Computed properties of LiFe6Ge3Si (R3m)

The starting structure is that of LiFe6Ge4 (R-3m), with 1/4 of the Ge replaced by Si in one ordered arrangement.

Method
Structure relaxed by PBE in the program GPAW. Also run on that structure: revTPSS (VASP) and PBEsol (Quantum ESPRESSO). Relaxed separately: the machine-learned potential MACE-MPA-0.

Computing times, on virtual CPUs of a shared server
Method | k-points | One run
PBE (GPAW) | 7×7×7 | 3.6 min on 8 CPUs
PBEsol (Quantum ESPRESSO) | 7×7×7 | not given
revTPSS (VASP) | 7×7×7 | not given
MACE-MPA-0 | n/a | under 1 s on 1 CPU
One run is the wall time to compute the 11-atom cell from scratch, at fixed geometry with those k-points, plus any analysis of its bands, orbitals and charges, which differs between methods.

The density of states is a broadened average over interpolated bands, and can be 20% or more from the value at the Fermi level itself. The spins were started parallel, and another order may lie lower.

Properties
Property | Method and value
Formation energy (eV/atom) | PBE gives −0.195, MACE-MPA-0 gives −0.186
Spin moment per atom (μB) | PBE gives 0.88, revTPSS gives 1.04, PBEsol gives 0.98
Volume per atom (Å³) | PBE gives 12.65, MACE-MPA-0 gives 12.68
Bulk modulus (GPa) | MACE-MPA-0 gives 119
Density of states within 0.4 eV of E_F (states/eV per atom) | PBE gives 0.75, revTPSS gives 0.68, PBEsol gives 0.76

It has no band gap in PBE, and the states at the Fermi level are mainly Fe d.

Stability
At 0 K, MACE-MPA-0 finds no imaginary vibration at the zone centre.

Structure
The crystal is trigonal (R3m). Its primitive cell in POSCAR format:
LiFe6Ge3Si
1.0
-6.4475 2.4964 1.4413
-6.4475 0 -2.8826
-6.4475 -2.4964 1.4413
Li Si Fe Ge
1 1 6 3
Direct
0.0004 0.0004 0.0004
0.6678 0.6678 0.6678
0.6 0.1061 0.6
0.4029 0.4029 0.8872
0.8872 0.4029 0.4029
0.4029 0.8872 0.4029
0.1061 0.6 0.6
0.6 0.6 0.1061
0.8727 0.8727 0.8727
0.3319 0.3319 0.3319
0.1279 0.1279 0.1279